Relaxed structures: Ti2Mo2CN

Films of Ti2Mo2CN with (100) faces were cut to different thicknesses. Each has the bulk's composition, and bare surfaces. Indices refer to the conventional cell of the ordered crystal (I-4m2). The in-plane lattice was held at the bulk's, and all atoms relaxed.

The (100) surface of Ti2Mo2CN (I-4m2), 4.2 Å film, relaxed in PBE:
12
Lattice="4.2373 0 0 0 8.5268 0 0 0 15.1186" pbc="T T F"
C 0 6.363 6.169
N 2.119 0.012 6.302
Ti 2.119 6.527 6.457
Ti 2.119 2.019 6.704
Mo 0 4.432 6.718
Mo 0 8.36 6.673
Mo 2.119 0.168 8.401
Mo 2.119 4.097 8.445
Ti 0 6.283 8.414
Ti 0 2.263 8.661
N 0 4.275 8.816
C 2.119 2.099 8.95

The (100) surface of Ti2Mo2CN (I-4m2), 6.4 Å film, relaxed in PBE:
18
Lattice="4.2373 0 0 0 8.5268 0 0 0 17.2372" pbc="T T F"
C 0 6.387 6.301
N 2.119 0.027 6.429
Ti 2.119 2.032 6.552
Mo 0 4.446 6.649
Ti 2.119 6.526 6.554
Mo 0 8.367 6.69
Mo 2.119 0.044 8.619
C 2.119 2.088 8.619
Ti 0 2.181 8.619
Mo 2.119 4.132 8.619
N 0 4.243 8.619
Ti 0 6.349 8.619
Mo 0 8.367 10.547
Mo 0 4.446 10.589
Ti 2.119 2.032 10.685
Ti 2.119 6.526 10.683
N 2.119 0.027 10.808
C 0 6.387 10.936

The (100) surface of Ti2Mo2CN (I-4m2), 8.5 Å film, relaxed in PBE:
24
Lattice="4.2373 0 0 0 8.5268 0 0 0 19.3558" pbc="T T F"
C 0 6.373 6.29
N 2.119 0.031 6.426
Ti 2.119 2.031 6.555
Ti 2.119 6.528 6.551
Mo 0 4.432 6.65
Mo 0 8.37 6.705
Mo 2.119 4.146 8.526
Mo 2.119 0.072 8.61
C 2.119 2.105 8.62
Ti 0 2.201 8.647
N 0 4.261 8.647
Ti 0 6.348 8.617
Ti 2.119 2.085 10.739
Mo 0 4.335 10.746
C 0 6.369 10.736
Ti 2.119 6.464 10.709
N 2.119 8.525 10.709
Mo 0 8.409 10.83
Mo 2.119 0.168 12.705
Mo 2.119 4.106 12.65
Ti 0 2.264 12.805
Ti 0 6.295 12.801
N 0 4.294 12.93
C 2.119 2.109 13.066
